Relaxed structures: Ta2VC3

In Ta2VC3, every V atom was replaced by Cr or Nb. Each began in the structure of Ta2VC3, and the atoms and the lattice relaxed within its symmetry.

Ta2CrC3 (Immm), spin-polarized, relaxed in PBE (VASP):
{"group": "Immm", "cell": {"a": 3.127, "b": 4.405, "c": 9.266}, "sites": [["C", "2d", 0, 0.5, 0], ["C", "4j", 0, 0.5, 0.3378], ["Cr", "2a", 0, 0, 0], ["Ta", "4i", 0, 0, 0.3364]]}

Ta2NbC3 (Immm), held on the lattice of Ta2VC3, relaxed in PBEsol (Quantum ESPRESSO):
{"group": "Immm", "cell": {"a": 3.079, "b": 4.361, "c": 9.213}, "sites": [["C", "2d", 0, 0.5, 0], ["C", "4j", 0, 0.5, 0.3313], ["Nb", "2a", 0, 0, 0], ["Ta", "4i", 0, 0, 0.3345]]}

Ta2NbC3 (Immm), held on the lattice of Ta2VC3, relaxed in PBE (VASP):
{"group": "Immm", "cell": {"a": 3.109, "b": 4.4, "c": 9.302}, "sites": [["C", "2d", 0, 0.5, 0], ["C", "4j", 0, 0.5, 0.3302], ["Nb", "2a", 0, 0, 0], ["Ta", "4i", 0, 0, 0.3348]]}
